Relaxed structures: ScSe

In ScSe, one Sc atom in 16 was replaced by Zn, Ge or Gd. All runs used one cell of 32 atoms, in which the atoms and the lattice relaxed.

Zn substituting for Sc in ScSe (Fm-3m), 1 in 16, relaxed in r2SCAN (VASP):
{"group": "Im-3m", "cell": {"a": 10.949}, "sites": [["Sc", "6b", 0, 0, 0.5], ["Sc", "24h", 0, 0.2543, 0.2543], ["Se", "8c", 0.25, 0.25, 0.25], ["Se", "12d", 0, 0.25, 0.5], ["Se", "12e", 0, 0, 0.2463], ["Zn", "2a", 0, 0, 0]]}

Zn substituting for Sc in ScSe (Fm-3m), 1 in 16, relaxed in PBEsol (VASP):
{"group": "Im-3m", "cell": {"a": 10.814}, "sites": [["Sc", "6b", 0, 0, 0.5], ["Sc", "24h", 0, 0.2544, 0.2544], ["Se", "8c", 0.25, 0.25, 0.25], ["Se", "12d", 0, 0.25, 0.5], ["Se", "12e", 0, 0, 0.2451], ["Zn", "2a", 0, 0, 0]]}

Ge substituting for Sc in ScSe (Fm-3m), 1 in 16, relaxed in r2SCAN (VASP):
{"group": "Im-3m", "cell": {"a": 10.966}, "sites": [["Ge", "2a", 0, 0, 0], ["Sc", "6b", 0, 0, 0.5], ["Sc", "24h", 0, 0.2559, 0.2559], ["Se", "8c", 0.25, 0.25, 0.25], ["Se", "12d", 0, 0.25, 0.5], ["Se", "12e", 0, 0, 0.2476]]}

Ge substituting for Sc in ScSe (Fm-3m), 1 in 16, relaxed in PBEsol (VASP):
{"group": "Im-3m", "cell": {"a": 10.83}, "sites": [["Ge", "2a", 0, 0, 0], ["Sc", "6b", 0, 0, 0.5], ["Sc", "24h", 0, 0.2555, 0.2555], ["Se", "8c", 0.25, 0.25, 0.25], ["Se", "12d", 0, 0.25, 0.5], ["Se", "12e", 0, 0, 0.2471]]}
